Magnetic moments of Mn2TlO4 (Pnma)

The starting structure is that of NaMn2O4 (Pnma), with Na replaced by Tl.

VASP relaxed the atoms and the lattice in PBE+U, with PBE PAW potentials (O, Mn_pv, Tl_d), a 520 eV cutoff, Gaussian smearing of 0.05 eV, U = 3.9 eV on Mn d and 3×8×2 k-points along the computed cell's own vectors. r2SCAN was run once at that geometry, with no U, from the same starting spins. The spins are collinear and spin–orbit coupling is left out, so no moment has an orbital part. An atom's moment is the part within a sphere round it, so the atoms' moments needn't add up to the cell's. In a test, such moments on V to Ni lay typically 0.2 to 0.4 μB from measured ordered moments. In a test, a search of spin orders like the one below ended with antiparallel spins for three in four known antiferromagnets, and with parallel ones for seven in eight ferromagnets.

Computing times, on virtual CPUs of a shared Intel Xeon server
Method | k-points | Work | Runs | Total CPU time
PBE+U (VASP) | 3×8×2 | 1 cell of 28 atoms, relaxed | 5 | 6.8 h
r2SCAN (VASP) | 3×8×2 | 1 cell of 28 atoms, fixed geometry | 1 | 3.2 h
A total includes any relaxation, mostly from another method's geometry, and further runs for band edges, spin states, other properties or references, whose cells and meshes can differ.

The PBE+U formation energy is against the pure elements, each relaxed by the same method but with no U on Mn. It includes the fitted corrections of Wang et al. (2021) that the Materials Project uses: −0.687 eV for each O and −1.668 eV for each Mn. In a test on known compounds, such values lay typically 0.05 eV per atom from measured enthalpies, and over 0.18 in one case of ten. It doesn't show whether the crystal is stable against other compounds.

Net spin moment of the 28-atom cell: PBE+U gives 28.00 μB, r2SCAN gives 28.00 μB
Formation energy: PBE+U gives −1.686 eV/atom
Volume: PBE+U gives 13.64 Å³ per atom

In PBE+U the state given has parallel spins, and a gap at the computed k-points. Its spins started with sizes of 5 μB on Mn. The crystal was first relaxed from a start with parallel spins, and two other patterns of signs were then tried at that geometry. The first state is the one given. The nearest other had antiparallel spins that cancel, and lay 2 meV per atom of Mn above it. So small a difference leaves the true order open. The relaxation kept the symmetry of the atoms and their starting spins. Any distortions of under 0.02 Å were then averaged out.

The crystal is orthorhombic (Pnma). Its 28-atom cell in fractional coordinates:
a, b, c = 9.547, 2.946, 13.581 Å; α, β, γ = 90°, 90°, 90°
O 0.283 0.25 0.6057
O 0.783 0.25 0.8943
O 0.717 0.75 0.3943
O 0.217 0.75 0.1057
O 0.3927 0.25 0.9779
O 0.8927 0.25 0.5221
O 0.6073 0.75 0.0221
O 0.1073 0.75 0.4779
O 0.4505 0.25 0.1607
O 0.9505 0.25 0.3393
O 0.5495 0.75 0.8393
O 0.0495 0.75 0.6607
O 0.0468 0.25 0.919
O 0.5468 0.25 0.581
O 0.9532 0.75 0.081
O 0.4532 0.75 0.419
Mn 0.089 0.25 0.0791
Mn 0.589 0.25 0.4209
Mn 0.911 0.75 0.9209
Mn 0.411 0.75 0.5791
Mn 0.0836 0.25 0.5746
Mn 0.5836 0.25 0.9254
Mn 0.9164 0.75 0.4254
Mn 0.4164 0.75 0.0746
Tl 0.2558 0.25 0.3125
Tl 0.7558 0.25 0.1875
Tl 0.7442 0.75 0.6875
Tl 0.2442 0.75 0.8125

Spin moments in μB, in the same order of atoms:
PBE+U: −0.07 −0.07 −0.07 −0.07 −0.13 −0.13 −0.13 −0.13 −0.08 −0.08 −0.08 −0.08 −0.01 −0.01 −0.01 −0.01 3.89 3.89 3.89 3.89 3.21 3.21 3.21 3.21 0.00 0.00 0.00 0.00
r2SCAN: 0.00 0.00 0.00 0.00 −0.04 −0.04 −0.04 −0.04 0.02 0.02 0.02 0.02 0.06 0.06 0.06 0.06 3.74 3.74 3.74 3.74 2.96 2.96 2.96 2.96 0.01 0.01 0.01 0.01